Cubic Sr4Br7Cl from first principles

Sr4Br7Cl was modelled from SrCl2 (Fm-3m) by replacing 87.5% of the Cl by Br in an ordered pattern.

How was it computed?
r2SCAN: meta-GGA DFT (VASP), gave the structure
HSE06: hybrid DFT (Quantum ESPRESSO), at the r2SCAN geometry

Computing times, on virtual CPUs of a shared Intel Xeon server
Method | k-points | One run
r2SCAN (VASP) | 4×4×4 | not given
HSE06 (Quantum ESPRESSO) | 2×2×2 | 4.7 min on 6 CPUs
HSE06+BSE (VASP) | 3×3×3 | not given
One run is the wall time to compute the 12-atom cell from scratch, at fixed geometry with those k-points, plus any analysis of its bands, orbitals and charges, which differs between methods. The time of a method with +BSE in its name includes its semilocal bands and screening, but not the run whose gap it borrows.

The formation energy's elemental references include the Br2 molecule. For the thermal conductivity, force constants were fitted to randomly displaced supercells, with k-meshes of their own, for the phonons' Boltzmann equation with three-phonon, four-phonon and isotope scattering. The crystal is perfect, ordered and at its 0 K volume, and conduction and scattering by electrons are left out. With r2SCAN or PBEsol, half of about 90 measured crystals came within a fifth and nine in ten within a factor of 2, not counting the softest and most anharmonic, for which no value is given. Heat that tunnels between modes is added, by Wigner's formula. Where no program gave Born charges under r2SCAN, PBEsol's were used, which in eleven tests changed a value by up to 4%. Where vibrations are sensitive to thermal motion, as here, PBEsol has typically come out a sixth too low. A random alloy can conduct several times less than an ordered one, and tens of times less if its masses differ widely.

What does the calculation predict?
Property | Method and value
Band gap (eV) | r2SCAN gives 4.88, HSE06 gives 5.31
Formation energy (eV/atom) | r2SCAN gives −2.566
Volume per atom (Å³) | r2SCAN gives 33.21
Mean lattice thermal conductivity at 300 K (W/(m K)) | r2SCAN gives 0.99

In r2SCAN the gap is direct in this ordered cell; the valence edge is mainly Br p; the conduction edge is mainly Br s and Sr s. GLLB-SC in the program GPAW has no result, as it didn't converge within the allowed steps. Excitons were added by the Bethe-Salpeter equation (HSE06+BSE, in VASP), on PBEsol bands moved rigidly to the gap of HSE06. The equation's k-mesh and limited bands can put its refractive index 5% off, or 10% near the absorption edge. HSE06's gap is often 1 to 3 eV too narrow in a wide-gap crystal, and about 1 eV in a thin film, which puts the excitons too low by as much, and an index up to 15% too high. In HSE06+BSE, the mean refractive index at 589 nm is 1.99.

What is known of its stability?
At 0 K, r2SCAN finds no imaginary vibration at the zone centre. Its r2SCAN energy of mixing from SrCl2 and SrBr2 in the Fm-3m structure is +6 meV/atom.

Where are the atoms?
The crystal is cubic (P-43m). Its primitive cell in POSCAR format:
Sr4Br7Cl
1.0
0 0 7.359
0 -7.359 0
7.359 0 0
Br Cl Sr
7 1 4
Direct
0.25 0.75 0.25
0.25 0.25 0.75
0.75 0.75 0.75
0.75 0.25 0.25
0.75 0.75 0.25
0.25 0.25 0.25
0.25 0.75 0.75
0.75 0.25 0.75
0.9967 0.0033 0.9967
0.9967 0.4967 0.5033
0.5033 0.0033 0.5033
0.5033 0.4967 0.9967